Trigonal K3Ag3BiP from first principles

K3Ag3BiP was derived from K3Ag3As2 (R-3m) by replacing As by Bi, then replacing 50% of the Bi by P in an ordered pattern.

Method
Structure relaxed by r2SCAN in our DFT code. Also run on that structure: the hybrid HSE06 (VASP). Relaxed separately: PBEsol (our DFT code).

Computing times, on virtual CPUs of a shared AMD EPYC server
Method | k-points | One run
r2SCAN (our DFT code) | 5×5×5 | 68 s on 1 CPU
PBEsol (our DFT code) | 5×5×5 | 36 s on 1 CPU
r2SCAN+D3(BJ)-ATM+SOC (our DFT code) | 5×5×5 | 63 s on 2 CPUs
HSE06 (VASP) | 3×3×3 | not given
DD-r2SCANH (VASP) | 3×3×3 | not given
One run is the wall time to compute the 8-atom cell from scratch, at fixed geometry with those k-points, plus any analysis of its bands, orbitals and charges, which differs between methods. One run of DD-r2SCANH (VASP) leaves out the run for its permittivity.

Spin-orbit coupling is left out of the properties listed below, though the crystal holds Bi. The formation energy's elemental references include orthorhombic P.

Properties
Property | Method and value
Band gap (eV) | r2SCAN gives 1.42, HSE06 gives 1.74, PBEsol gives 1.07
Formation energy (eV/atom) | r2SCAN gives −0.360, PBEsol gives −0.265
Volume per atom (Å³) | r2SCAN gives 29.37, PBEsol gives 28.39
Mean static permittivity | r2SCAN gives 12.4
Bulk modulus (GPa) | PBEsol gives 24

In r2SCAN the gap is direct; the valence edge is mainly Bi p and Ag d.

Stability
At 0 K, r2SCAN finds no imaginary vibration at the zone centre. Its r2SCAN energy of mixing from K3Ag3Bi2 and K3Ag3P2 in the R-3m structure is +15 meV/atom.

Structure
data_K3Ag3BiP
_symmetry_space_group_name_H-M 'R3m'
_symmetry_Int_Tables_number 160
_cell_length_a 6.082
_cell_length_b 6.082
_cell_length_c 22.006
_cell_angle_alpha 90
_cell_angle_beta 90
_cell_angle_gamma 120
loop_
_atom_site_label
_atom_site_fract_x
_atom_site_fract_y
_atom_site_fract_z
K1 0 0 0.0068
K2 0 0 0.5949
K3 0 0 0.4152
P1 0 0 0.7465
Bi1 0 0 0.2574
Ag1 0.3383 0.1691 0.1597